Crystal record: CsRb2Au3As2 (R-3m)

The starting structure is a calculated one, made by putting other elements into a structure from the Materials Project or the Crystallography Open Database and relaxing it with the learned potential PET-OMat.

The geometry is from r2SCAN (our DFT code, 500 eV cutoff) under symmetry constraints. Single-point runs followed with G0W0@r2SCAN (VASP). Values from PBEsol (our DFT code) follow a separate relaxation.

Computing times, on virtual CPUs of a shared AMD EPYC server
Method | k-points | One run
r2SCAN (our DFT code) | 5×5×5 | 52 s on 1 CPU
PBEsol (our DFT code) | 5×5×5 | 31 s on 1 CPU
SCAN (VASP) | 5×5×5 | not given
MS0 (VASP) | 5×5×5 | not given
DD-r2SCANH (our DFT code) | 3×3×3 | 45 s on 2 CPUs
HSE06 (our DFT code) | 3×3×3 | 53 s on 1 CPU
G0W0@r2SCAN (VASP) | 4×4×4 | not given
evGW0@r2SCAN (VASP) | 2×2×2 | not given
One run is the wall time to compute the 8-atom cell from scratch, at fixed geometry with those k-points, plus any analysis of its bands, orbitals and charges, which differs between methods. One run of DD-r2SCANH (our DFT code) leaves out the run for its permittivity. Semilocal runs correct the energies, forces and stresses of HSE06 (our DFT code) for a coarse k-mesh, and a single run's time leaves them out.

The G0W0@r2SCAN gap is rough, as its basis and k-mesh aren't fully converged.

Property | Method and value
Band gap (eV) | r2SCAN gives 1.50, G0W0@r2SCAN gives 1.86, PBEsol gives 1.10
Formation energy (eV/atom) | r2SCAN gives −0.608, PBEsol gives −0.466
Volume per atom (Å³) | r2SCAN gives 31.10, PBEsol gives 29.66
Mean static permittivity | r2SCAN gives 11.6
Bulk modulus (GPa) | PBEsol gives 23
Harmonic-mean electron mass (m_e) | PBEsol gives 0.268

The self-consistent evGW0@r2SCAN in the program VASP gives a band gap of 1.87 eV. Local-orbital LDA in the program SIESTA disagrees on the harmonic-mean electron mass, giving 0.153 m_e. The machine-learned potential PET-OMAD-S+D3(BJ) disagrees on the volume per atom, giving 27.24 Å³.

At 0 K, r2SCAN finds no imaginary vibration at the zone centre.

The crystal is trigonal (R-3m). Its primitive cell in POSCAR format:
CsRb2Au3As2
1.0
3.2173 1.8575 6.9395
-3.2173 1.8575 6.9395
0 -3.715 6.9395
As Rb Cs Au
2 2 1 3
Direct
0.2471 0.2471 0.2471
0.7529 0.7529 0.7529
0.4146 0.4146 0.4146
0.5854 0.5854 0.5854
0 0 0
0 0 0.5
0.5 0 0
0 0.5 0